Relaxed structures: Ni31Si12

One point defect at a time was put into Ni31Si12: Si vacancy (site 5 of 5); Ni vacancy (site 2 of 8); Ni vacancy (site 8 of 8). The perfect cell has 43 atoms. Its lattice was held, and the atoms relaxed.

Ni31Si12 (P321), relaxed in r2SCAN:
{"group": "P321", "cell": {"a": 6.596, "c": 12.156}, "sites": [["Ni", "1b", 0, 0, 0.5], ["Ni", "2c", 0, 0, 0.0972], ["Ni", "2d", "1/3", "2/3", 0.0729], ["Ni", "2d", "1/3", "2/3", 0.5667], ["Ni", "6g", 0.0332, 0.3576, 0.6949], ["Ni", "6g", 0.0363, 0.7021, 0.1978], ["Ni", "6g", 0.06, 0.6922, 0.4035], ["Ni", "6g", 0.079, 0.4125, 0.9047], ["Si", "2c", 0, 0, 0.293], ["Si", "2d", "1/3", "2/3", 0.2749], ["Si", "2d", "1/3", "2/3", 0.7733], ["Si", "3e", 0, 0.682, 0], ["Si", "3f", 0, 0.3508, 0.5]]}

Ni31Si12 (P321), relaxed in PBEsol:
{"group": "P321", "cell": {"a": 6.591, "c": 12.121}, "sites": [["Ni", "1b", 0, 0, 0.5], ["Ni", "2c", 0, 0, 0.0974], ["Ni", "2d", "1/3", "2/3", 0.0722], ["Ni", "2d", "1/3", "2/3", 0.5668], ["Ni", "6g", 0.0334, 0.358, 0.6951], ["Ni", "6g", 0.0367, 0.7021, 0.1977], ["Ni", "6g", 0.0588, 0.6922, 0.4033], ["Ni", "6g", 0.076, 0.4095, 0.9042], ["Si", "2c", 0, 0, 0.2936], ["Si", "2d", "1/3", "2/3", 0.276], ["Si", "2d", "1/3", "2/3", 0.7743], ["Si", "3e", 0, 0.6817, 0], ["Si", "3f", 0, 0.3509, 0.5]]}

A neutral Si vacancy (site 5 of 5) in Ni31Si12 (P321), 43-atom cell, relaxed in r2SCAN:
{"group": "P3", "cell": {"a": 6.596, "c": 12.156}, "sites": [["Ni", "1a", 0, 0, 0.0832], ["Ni", "1a", 0, 0, 0.5543], ["Ni", "1a", 0, 0, 0.8815], ["Ni", "1b", "1/3", "2/3", 0.071], ["Ni", "1b", "1/3", "2/3", 0.5619], ["Ni", "1c", "2/3", "1/3", 0.4288], ["Ni", "1c", "2/3", "1/3", 0.9288], ["Ni", "3d", 0.0376, 0.7037, 0.1968], ["Ni", "3d", 0.041, 0.316, 0.694], ["Ni", "3d", 0.0411, 0.707, 0.4087], ["Ni", "3d", 0.0807, 0.4076, 0.9014], ["Ni", "3d", 0.3477, 0.3107, 0.8032], ["Ni", "3d", 0.3596, 0.0255, 0.3057], ["Ni", "3d", 0.4108, 0.3366, 0.6012], ["Ni", "3d", 0.412, 0.0777, 0.0945], ["Si", "1a", 0, 0, 0.2831], ["Si", "1b", "1/3", "2/3", 0.2768], ["Si", "1b", "1/3", "2/3", 0.7607], ["Si", "1c", "2/3", "1/3", 0.2267], ["Si", "1c", "2/3", "1/3", 0.7295], ["Si", "3d", 0.3207, 0.3201, 0.9985], ["Si", "3d", 0.3402, 0.0082, 0.4985]]}

A neutral Si vacancy (site 5 of 5) in Ni31Si12 (P321), 43-atom cell, relaxed in PBEsol:
{"group": "P3", "cell": {"a": 6.591, "c": 12.121}, "sites": [["Ni", "1a", 0, 0, 0.0835], ["Ni", "1a", 0, 0, 0.5529], ["Ni", "1a", 0, 0, 0.8801], ["Ni", "1b", "1/3", "2/3", 0.0708], ["Ni", "1b", "1/3", "2/3", 0.5611], ["Ni", "1c", "2/3", "1/3", 0.4288], ["Ni", "1c", "2/3", "1/3", 0.9294], ["Ni", "3d", 0.0383, 0.7042, 0.1968], ["Ni", "3d", 0.0407, 0.3133, 0.6942], ["Ni", "3d", 0.0415, 0.7066, 0.4082], ["Ni", "3d", 0.0787, 0.4054, 0.901], ["Ni", "3d", 0.3484, 0.3112, 0.8034], ["Ni", "3d", 0.3602, 0.0265, 0.3055], ["Ni", "3d", 0.4089, 0.3372, 0.6014], ["Ni", "3d", 0.4089, 0.0747, 0.0949], ["Si", "1a", 0, 0, 0.2853], ["Si", "1b", "1/3", "2/3", 0.2794], ["Si", "1b", "1/3", "2/3", 0.7605], ["Si", "1c", "2/3", "1/3", 0.2254], ["Si", "1c", "2/3", "1/3", 0.7287], ["Si", "3d", 0.3209, 0.3203, 0.9986], ["Si", "3d", 0.3408, 0.0088, 0.4986]]}

A neutral Ni vacancy (site 2 of 8) in Ni31Si12 (P321), 43-atom cell, relaxed in r2SCAN:
42
Lattice="6.5959 0 0 -3.2979 5.7122 0 0 0 12.1563" pbc="T T T"
Si 1.124 1.759 0.01
Si 4.342 3.806 0.01
Si 1.211 5.706 0.003
Ni 0 3.777 0.865
Ni -3.258 5.68 1.053
Ni 2.485 3.316 1.213
Ni 2.572 0.431 1.298
Ni 4.945 1.814 1.285
Ni 0.815 1.949 2.389
Ni -2.04 4.025 2.416
Si 3.277 1.904 2.882
Si 0.074 3.97 3.21
Si 6.433 0.032 3.26
Ni 2.037 0.306 3.829
Ni 5.299 1.844 3.77
Ni 2.425 3.745 3.774
Ni 0.945 5.398 4.776
Ni 0.795 2.363 4.888
Ni -1.691 3.9 4.904
Ni 3.288 1.942 5.369
Ni 0.014 0.039 5.586
Si -1.115 2.003 6.144
Si 2.108 3.824 6.134
Si -0.991 5.695 6.147
Ni -0.007 3.811 6.988
Ni 4.518 0.242 7.196
Ni 1.278 1.691 7.214
Ni 4.108 3.761 7.217
Ni -1.008 2.028 8.475
Ni 2.02 3.791 8.486
Ni -1.015 5.543 8.474
Si 3.299 5.689 8.564
Si 3.297 1.885 8.796
Si -0.011 3.781 9.458
Ni 4.478 0.161 9.747
Ni 1.219 1.691 9.759
Ni 4.201 3.757 9.758
Ni 3.288 5.66 10.891
Ni 1.677 3.777 11.048
Ni -0.836 2.263 11.063
Ni -0.865 5.253 11.083
Ni 3.31 1.868 11.291

A neutral Ni vacancy (site 2 of 8) in Ni31Si12 (P321), 43-atom cell, relaxed in PBEsol:
42
Lattice="6.5911 0 0 -3.2955 5.708 0 0 0 12.1214" pbc="T T T"
Si 1.13 1.759 0.009
Si 4.336 3.796 0.01
Si 1.21 5.686 0.017
Ni -0.004 3.766 0.847
Ni -3.246 5.678 1.048
Ni 2.468 3.341 1.222
Ni 2.566 0.411 1.305
Ni 4.952 1.807 1.285
Ni 0.811 1.95 2.38
Ni -2.038 4.023 2.409
Si 3.273 1.896 2.868
Si 6.404 0.036 3.247
Si 0.086 3.987 3.189
Ni 2.021 0.309 3.822
Ni 5.295 1.863 3.754
Ni 2.427 3.738 3.768
Ni 0.956 5.418 4.745
Ni 0.796 2.357 4.871
Ni -1.698 3.901 4.89
Ni 3.285 1.944 5.359
Ni 0.02 0.041 5.581
Si -1.113 2.003 6.124
Si 2.102 3.828 6.115
Si -0.984 5.69 6.129
Ni -0.008 3.806 6.974
Ni 4.51 0.242 7.175
Ni 1.283 1.694 7.198
Ni 4.105 3.751 7.201
Ni -1.002 2.025 8.454
Ni 2.015 3.79 8.465
Ni -1.015 5.531 8.455
Si 3.297 5.683 8.524
Si 3.295 1.881 8.745
Si -0.011 3.775 9.448
Ni 4.472 0.162 9.722
Ni 1.224 1.686 9.733
Ni 4.195 3.747 9.733
Ni 3.284 5.653 10.854
Ni -0.842 2.242 11.028
Ni 1.701 3.77 11.01
Ni -0.875 5.262 11.05
Ni 3.31 1.86 11.268

A neutral Ni vacancy (site 8 of 8) in Ni31Si12 (P321), 43-atom cell, relaxed in r2SCAN:
{"group": "P321", "cell": {"a": 6.596, "c": 12.156}, "sites": [["Ni", "2c", 0, 0, 0.0976], ["Ni", "2d", "1/3", "2/3", 0.073], ["Ni", "2d", "1/3", "2/3", 0.5619], ["Ni", "6g", 0.0336, 0.3561, 0.6927], ["Ni", "6g", 0.038, 0.7001, 0.1984], ["Ni", "6g", 0.0531, 0.6945, 0.4042], ["Ni", "6g", 0.0793, 0.4119, 0.9041], ["Si", "2c", 0, 0, 0.2909], ["Si", "2d", "1/3", "2/3", 0.279], ["Si", "2d", "1/3", "2/3", 0.772], ["Si", "3e", 0, 0.6813, 0], ["Si", "3f", 0, 0.3381, 0.5]]}

A neutral Ni vacancy (site 8 of 8) in Ni31Si12 (P321), 43-atom cell, relaxed in PBEsol:
{"group": "P321", "cell": {"a": 6.591, "c": 12.121}, "sites": [["Ni", "2c", 0, 0, 0.098], ["Ni", "2d", "1/3", "2/3", 0.0723], ["Ni", "2d", "1/3", "2/3", 0.5608], ["Ni", "6g", 0.0335, 0.357, 0.693], ["Ni", "6g", 0.0384, 0.7004, 0.1983], ["Ni", "6g", 0.0507, 0.6945, 0.4038], ["Ni", "6g", 0.0765, 0.4091, 0.9037], ["Si", "2c", 0, 0, 0.2929], ["Si", "2d", "1/3", "2/3", 0.2805], ["Si", "2d", "1/3", "2/3", 0.773], ["Si", "3e", 0, 0.6812, 0], ["Si", "3f", 0, 0.336, 0.5]]}
